Relaxed structures: Ni3Sn4

Films of Ni3Sn4 with (001) faces were cut to different thicknesses. Each has the bulk's composition, and bare surfaces. The in-plane lattice was held at the bulk's, and all atoms relaxed.

Ni3Sn4 (C2/m), relaxed in PBE (GPAW):
{"group": "C2/m", "cell": {"a": 12.286, "b": 4.092, "c": 5.262, "beta": 105.05}, "sites": [["Ni", "2a", 0, 0, 0], ["Ni", "4i", 0.2158, 0, 0.3359], ["Sn", "4i", 0.0724, 0.5, 0.3126], ["Sn", "4i", 0.1715, 0, 0.8119]]}

Ni3Sn4 (C2/m), relaxed in LDA (SIESTA):
{"group": "C2/m", "cell": {"a": 12.043, "b": 4.012, "c": 5.163, "beta": 105.34}, "sites": [["Ni", "2a", 0, 0, 0], ["Ni", "4i", 0.2158, 0, 0.3376], ["Sn", "4i", 0.0716, 0.5, 0.3134], ["Sn", "4i", 0.1714, 0, 0.812]]}

The (001) surface of Ni3Sn4 (C2/m), 5.1 Å film, relaxed in PBE (GPAW):
7
Lattice="4.0917 0 0 -2.0458 6.1429 0 0 0 16.4216" pbc="T T F"
Sn 0 4.238 6.699
Ni 2.046 2.634 6.847
Sn 0 0.999 7.031
Ni 2.046 4.773 8.211
Sn 2.046 2.404 9.39
Ni 0 0.769 9.574
Sn 0 5.308 9.722

The (001) surface of Ni3Sn4 (C2/m), 5.1 Å film, relaxed in LDA (SIESTA):
7
Lattice="4.0117 0 0 -2.0059 6.0214 0 0 0 16.4216" pbc="T T F"
Sn 0 4.179 6.717
Ni 2.006 2.595 6.879
Sn 0 0.98 7.043
Ni 2.006 4.679 8.211
Sn 2.006 2.355 9.378
Ni 0 0.741 9.543
Sn 0 5.178 9.705

The (001) surface of Ni3Sn4 (C2/m), 10.2 Å film, relaxed in PBE (GPAW):
14
Lattice="4.0917 0 0 -2.0458 6.1429 0 0 0 21.5125" pbc="T T F"
Sn 0 4.232 6.625
Ni 2.046 2.613 6.775
Sn 0 0.992 7.162
Ni 2.046 4.779 8.184
Sn 2.046 2.406 9.258
Sn 0 5.238 9.744
Ni 0 0.795 9.895
Ni 2.046 1.238 11.618
Sn 0 2.938 11.768
Sn 2.046 5.77 12.255
Ni 2.046 3.397 13.329
Sn 2.046 1.041 14.351
Ni 2.046 5.563 14.738
Sn 0 3.944 14.888

The (001) surface of Ni3Sn4 (C2/m), 10.2 Å film, relaxed in LDA (SIESTA):
14
Lattice="4.0117 0 0 -2.0059 6.0214 0 0 0 21.5125" pbc="T T F"
Sn 0 4.189 6.708
Ni 2.006 2.593 6.847
Sn 0 0.99 7.216
Ni 2.006 4.702 8.245
Sn 2.006 2.366 9.281
Sn 0 5.129 9.78
Ni 0 0.787 9.917
Ni 2.006 1.206 11.596
Sn 0 2.885 11.732
Sn 2.006 5.648 12.232
Ni 2.006 3.313 13.268
Sn 2.006 1.003 14.296
Ni 2.006 5.421 14.665
Sn 0 3.825 14.804

The (001) surface of Ni3Sn4 (C2/m), 15.3 Å film, relaxed in PBE (GPAW):
21
Lattice="4.0917 0 0 -2.0458 6.1429 0 0 0 26.6034" pbc="T T F"
Sn 0 4.243 6.63
Ni 2.046 2.624 6.767
Sn 0 0.998 7.15
Ni 2.046 4.794 8.194
Sn 2.046 2.404 9.245
Sn 0 5.25 9.745
Ni 0 0.805 9.909
Ni 2.046 1.204 11.608
Sn 0 2.954 11.717
Sn 2.046 5.766 12.331
Ni 2.046 3.403 13.302
Sn 2.046 1.041 14.272
Sn 0 3.852 14.886
Ni 2.046 5.602 14.995
Ni 0 6.001 16.694
Sn 0 1.556 16.859
Sn 2.046 4.402 17.358
Ni 2.046 2.013 18.409
Sn 0 5.808 19.453
Ni 2.046 4.183 19.836
Sn 0 2.563 19.974

The (001) surface of Ni3Sn4 (C2/m), 15.3 Å film, relaxed in LDA (SIESTA):
21
Lattice="4.0117 0 0 -2.0059 6.0214 0 0 0 26.6034" pbc="T T F"
Sn 0 4.222 6.762
Ni 2.006 2.621 6.894
Sn 0 1.016 7.263
Ni 2.006 4.732 8.306
Sn 2.006 2.383 9.324
Sn 0 5.155 9.832
Ni 0 0.808 9.984
Ni 2.006 1.193 11.635
Sn 0 2.912 11.743
Sn 2.006 5.656 12.351
Ni 2.006 3.336 13.302
Sn 2.006 1.016 14.252
Sn 0 3.76 14.86
Ni 2.006 5.478 14.969
Ni 0 5.864 16.62
Sn 0 1.516 16.772
Sn 2.006 4.288 17.28
Ni 2.006 1.939 18.297
Sn 0 5.656 19.341
Ni 2.006 4.05 19.709
Sn 0 2.45 19.842
